Relaxed structures: TiGe3O8

The amount of N in TiGe3O8 was varied, by putting it in place of one O atom (site 2 of 3) in cells of 36, 24 and 12 atoms. In each cell the atoms and the lattice relaxed.

TiGe3O8 (C2/m), relaxed in PBEsol (GPAW):
{"group": "C2/m", "cell": {"a": 8.949, "b": 5.834, "c": 4.477, "beta": 90.2}, "sites": [["Ge", "2d", 0, 0.5, 0.5], ["Ge", "4e", 0.25, 0.25, 0], ["O", "4i", 0.1533, 0.5, 0.2005], ["O", "4i", 0.1538, 0, 0.1845], ["O", "8j", 0.0983, 0.2543, 0.6966], ["Ti", "2c", 0, 0, 0.5]]}

N substituting for O (site 2 of 3) in TiGe3O8 (C2/m), 4.17% N, spin-polarized, relaxed in PBEsol (GPAW):
36
Lattice="-4.4782 2.9226 -4.475 4.4942 2.9226 -4.4909 0.008 -5.8451 -4.4829" pbc="T T T"
Ti 0.043 0.001 -11.192
O 0.895 -1.495 -10.324
O 0.903 1.491 -10.325
O -1.368 0 -9.797
Ge -2.23 -1.461 -8.961
Ge 2.27 -1.457 -8.966
Ge -2.226 1.456 -8.956
Ge 2.259 1.473 -8.958
O -3.084 -2.925 -8.125
N 1.374 -2.925 -8.061
O -3.1 -0.005 -8.065
O 1.399 0.019 -8.139
O 1.386 2.929 -8.071
O -0.881 -1.472 -7.603
O 3.629 -1.444 -7.614
O -0.868 1.484 -7.606
O -0.86 4.368 -7.608
Ge -0.014 -2.924 -6.709
Ti 0.022 -0.005 -6.723
Ge 0.002 2.922 -6.734
O 0.89 -4.367 -5.836
O 0.887 -1.481 -5.836
O -3.592 1.433 -5.84
O 0.883 1.496 -5.847
O -1.376 -2.92 -5.379
O 3.12 -0.005 -5.394
O -1.367 2.925 -5.378
O -1.371 0 -5.307
O 3.133 2.922 -5.341
Ge -2.239 1.462 -4.486
Ge 2.262 1.451 -4.496
O 1.395 -0.016 -3.661
O -0.87 -1.491 -3.126
O -0.886 1.478 -3.125
Ge 0.006 -2.92 -2.243
Ti 0.007 0.003 -2.248

N substituting for O (site 2 of 3) in TiGe3O8 (C2/m), 6.25% N, spin-polarized, relaxed in PBEsol (GPAW):
24
Lattice="0 -5.8516 0 -4.4795 2.9258 -4.4775 4.496 2.9258 -4.4939" pbc="T T T"
O -0.86 1.478 -7.612
O -0.86 4.373 -7.612
Ti 0.039 0 -6.706
Ge 0.001 2.926 -6.741
O 0.889 -1.501 -5.851
O 0.889 1.501 -5.851
O 3.116 0 -5.393
O -1.367 2.926 -5.382
O -1.373 0 -5.314
O 3.135 2.926 -5.343
Ge -2.239 -1.462 -4.481
Ge 2.263 -1.463 -4.488
Ge -2.239 1.462 -4.481
Ge 2.263 1.463 -4.488
O 1.395 0 -3.671
O -3.091 -2.926 -3.639
N 1.364 -2.926 -3.581
O -3.116 0 -3.589
O -0.888 -1.48 -3.124
O -0.888 1.48 -3.124
Ti 0.013 0 -2.255
Ge -0.017 -2.926 -2.226
O 0.883 -4.37 -1.354
O 0.883 -1.482 -1.354

N substituting for O (site 2 of 3) in TiGe3O8 (C2/m), 12.5% N, spin-polarized, relaxed in PBEsol (GPAW):
12
Lattice="-0.0096 0 4.4921 4.5047 -2.9344 -0.0095 4.5047 2.9344 -0.0095" pbc="T T T"
Ge 2.259 -1.467 -0.003
Ge 2.259 1.467 -0.003
O 1.403 0 0.832
N 5.863 0 0.893
O 3.617 -1.458 1.35
O 3.617 1.458 1.35
Ge 4.469 0 2.243
Ti 0.026 0 2.253
O 5.375 -1.437 3.127
O 5.375 1.437 3.127
O 3.109 0 3.581
O 7.628 0 3.617
